Relaxed structures: BaSn2O3

In BaSn2O3, every Sn atom was replaced by Ge or Pb. Each began in the structure of BaSn2O3, and the atoms and the lattice relaxed within its symmetry.

BaSn2O3 (Imma), relaxed in PBEsol:
{"group": "Imma", "cell": {"a": 6.122, "b": 8.023, "c": 10.293}, "sites": [["Ba", "4e", 0, 0.25, 0.0518], ["O", "4e", 0, 0.25, 0.3115], ["O", "8f", 0.2254, 0, 0.5], ["Sn", "8h", 0, 0.0049, 0.6541]]}

BaGe2O3 (Imma), relaxed in PBEsol:
{"group": "Imma", "cell": {"a": 6.19, "b": 7.85, "c": 9.015}, "sites": [["Ba", "4e", 0, 0.25, 0.9962], ["Ge", "8h", 0, 0.0153, 0.6573], ["O", "4e", 0, 0.25, 0.6936], ["O", "8f", 0.2058, 0, 0.5]]}

BaGe2O3 (Imma), relaxed in r2SCAN:
{"group": "Imma", "cell": {"a": 6.25, "b": 7.893, "c": 9.08}, "sites": [["Ba", "4e", 0, 0.25, 0.995], ["Ge", "8h", 0, 0.017, 0.6551], ["O", "4e", 0, 0.25, 0.6872], ["O", "8f", 0.2025, 0, 0.5]]}

BaPb2O3 (Imma), unstable to distortion according to a learned potential, relaxed in PBEsol:
{"group": "Imma", "cell": {"a": 6.175, "b": 7.987, "c": 11.024}, "sites": [["Ba", "4e", 0, 0.25, 0.0678], ["O", "4e", 0, 0.25, 0.3063], ["O", "8f", 0.2396, 0, 0.5], ["Pb", "8h", 0, 0.0167, 0.6494]]}

BaPb2O3 (Imma), unstable to distortion according to a learned potential, relaxed in r2SCAN:
{"group": "Imma", "cell": {"a": 6.218, "b": 8.08, "c": 11.057}, "sites": [["Ba", "4e", 0, 0.25, 0.0674], ["O", "4e", 0, 0.25, 0.3104], ["O", "8f", 0.2368, 0, 0.5], ["Pb", "8h", 0, 0.0146, 0.6491]]}

BaPb2O3 (Imma), held on the lattice of BaSn2O3, relaxed in HSE06:
{"group": "Imma", "cell": {"a": 6.221, "b": 8.087, "c": 10.315}, "sites": [["Ba", "4e", 0, 0.25, 0.0509], ["O", "4e", 0, 0.25, 0.3033], ["O", "8f", 0.2337, 0, 0.5], ["Pb", "8h", 0, 0.0127, 0.6585]]}

BaPb2O3 (Imma), held on the lattice of BaSn2O3, relaxed in PBEsol:
{"group": "Imma", "cell": {"a": 6.122, "b": 8.023, "c": 10.293}, "sites": [["Ba", "4e", 0, 0.25, 0.0547], ["O", "4e", 0, 0.25, 0.3036], ["O", "8f", 0.2386, 0, 0.5], ["Pb", "8h", 0, 0.0165, 0.6593]]}

BaPb2O3 (Imma), held on the lattice of BaSn2O3, relaxed in r2SCAN:
{"group": "Imma", "cell": {"a": 6.206, "b": 8.119, "c": 10.243}, "sites": [["Ba", "4e", 0, 0.25, 0.0509], ["O", "4e", 0, 0.25, 0.3053], ["O", "8f", 0.2351, 0, 0.5], ["Pb", "8h", 0, 0.0137, 0.66]]}
